Relaxed structures: MgCdZn2Te4

In MgCdZn2Te4, every Te atom was replaced by O, S or Se. Each began in the structure of MgCdZn2Te4, and the atoms and the lattice relaxed within its symmetry.

MgCdZn2Te4 (Cm), relaxed in PBEsol (VASP):
{"group": "Cm", "cell": {"a": 16.367, "b": 4.412, "c": 7.697, "beta": 117.47}, "sites": [["Cd", "2a", 0.2452, 0.5, 0.0788], ["Mg", "2a", 0.0047, 0.5, 0.1745], ["Te", "2a", 0.0531, 0.5, 0.8735], ["Te", "2a", 0.0702, 0, 0.4174], ["Te", "2a", 0.313, 0.5, 0.4883], ["Te", "2a", 0.3144, 0, 0.969], ["Zn", "2a", 0.2531, 0, 0.5885], ["Zn", "2a", 0.4963, 0.5, 0.6599]]}

MgCdZn2O4 (Cm), relaxed in PBEsol (VASP):
{"group": "Cm", "cell": {"a": 12.103, "b": 3.332, "c": 5.764, "beta": 117.55}, "sites": [["Cd", "2a", 0.2476, 0.5, 0.4228], ["Mg", "2a", 0.0097, 0.5, 0.8394], ["O", "2a", 0.0454, 0.5, 0.2146], ["O", "2a", 0.0635, 0, 0.7243], ["O", "2a", 0.3091, 0.5, 0.1218], ["O", "2a", 0.3282, 0, 0.6822], ["Zn", "2a", 0.2517, 0, 0.9136], ["Zn", "2a", 0.4948, 0.5, 0.3313]]}

MgCdZn2S4 (Cm), relaxed in PBEsol (VASP):
{"group": "Cm", "cell": {"a": 14.464, "b": 3.914, "c": 6.831, "beta": 117.74}, "sites": [["Cd", "2a", 0.246, 0.5, 0.0781], ["Mg", "2a", 0.0066, 0.5, 0.1764], ["S", "2a", 0.0508, 0.5, 0.8721], ["S", "2a", 0.0688, 0, 0.4158], ["S", "2a", 0.3121, 0.5, 0.4911], ["S", "2a", 0.3176, 0, 0.9678], ["Zn", "2a", 0.2523, 0, 0.5889], ["Zn", "2a", 0.4959, 0.5, 0.6598]]}
